Crystal record: Zn4SbB3O10 (Cm)

Zn4SbB3O10 was derived from Cd4SbB3O10 (Cm; itself made from Cd4BiB3O10 by substitution) by replacing Cd by Zn.

Structure relaxed by PBE in the program Quantum ESPRESSO. Also run on that structure: the hybrid HSE06@PBE (GPAW). Relaxed separately: the machine-learned potential MACE-MPA-0.

Computing times, on virtual CPUs of a shared server
Method | k-points | One run
PBE (Quantum ESPRESSO) | 3×3×6 | 2.8 min on 8 CPUs
HSE06@PBE (GPAW) | 2×2×3 | not given
MACE-MPA-0 | n/a | 1.1 s on 1 CPU
One run is the wall time to compute the 18-atom cell from scratch, at fixed geometry with those k-points, plus any analysis of its bands, orbitals and charges, which differs between methods.

The HSE06@PBE k-mesh misses a band edge, which was reached by a step of 0.14 eV along the PBE bands.

Band gap (eV): PBE gives 2.35, HSE06@PBE gives 3.41
Formation energy (eV/atom): PBE gives −1.748, MACE-MPA-0 gives −1.918
Volume per atom (Å³): PBE gives 11.92, MACE-MPA-0 gives 12.10
Bulk modulus (GPa): MACE-MPA-0 gives 62

In PBE the gap is indirect; the valence edge is mainly O p and Sb s.

At 0 K, MACE-MPA-0 finds no imaginary vibration in a supercell of 72 atoms.

The crystal is monoclinic (Cm). Its primitive cell in extended XYZ format, in Å:
18
Lattice="-0.8592 3.9033 -8.1776 -0.8592 3.9033 8.1776 3.3972 -0.1656 0" pbc="T T T"
B 0.193 4.89 3.159
B 0.193 4.89 -3.159
B 2.787 1.184 0
O -0.228 3.804 -2.419
O -0.228 3.804 2.419
O 0.252 4.903 4.554
O 0.252 4.903 -4.554
O 0.494 6.065 -2.477
O 0.494 6.065 2.477
O 3.071 0.601 -1.21
O 3.071 0.601 1.21
O 2.162 2.429 0
O -1.119 5.81 0
Zn -1.139 6.908 -1.713
Zn -1.139 6.908 1.713
Zn 2.805 1.752 -2.823
Zn 2.805 1.752 2.823
Sb 0.102 4.207 0